Relaxed structures: HfRu

The outermost plane of Hf on both faces of a (110) film of HfRu was replaced by Li or Be. The film has 10 atoms in its cell. They relaxed, at the in-plane lattice that an earlier step gave it.

A (110) film of HfRu, about 11 Å thick, relaxed in PBEsol (VASP):
10
Lattice="3.2028 0 0 0 4.5294 0 0 0 22.0601" pbc="T T F"
Hf 0 2.265 6.487
Ru 1.601 0 6.66
Hf 0 0 8.746
Ru 1.601 2.265 8.768
Ru 1.601 0 11.03
Hf 0 2.265 11.03
Hf 0 0 13.314
Ru 1.601 2.265 13.292
Ru 1.601 0 15.4
Hf 0 2.265 15.573

A (110) film of HfRu, about 11 Å thick, with Li for the outermost Hf, relaxed in PBEsol (VASP) (doubtful):
10
Lattice="3.2028 0 0 0 4.5294 0 0 0 22.0861" pbc="T T F"
Li 0 2.265 6.63
Ru 1.601 0 6.825
Hf 0 0 8.762
Ru 1.601 2.265 8.829
Ru 1.601 0 11.043
Hf 0 2.265 11.043
Hf 0 0 13.324
Ru 1.601 2.265 13.257
Ru 1.601 0 15.261
Li 0 2.265 15.456

A (110) film of HfRu, about 11 Å thick, with Be for the outermost Hf, relaxed in PBEsol (VASP):
10
Lattice="3.2028 0 0 0 4.5294 0 0 0 22.0861" pbc="T T F"
Ru 1.601 0 6.782
Be 0 2.265 7.074
Hf 0 0 8.729
Ru 1.601 2.265 8.81
Ru 1.601 0 11.043
Hf 0 2.265 11.043
Ru 1.601 2.265 13.276
Hf 0 0 13.357
Be 0 2.265 15.012
Ru 1.601 0 15.304
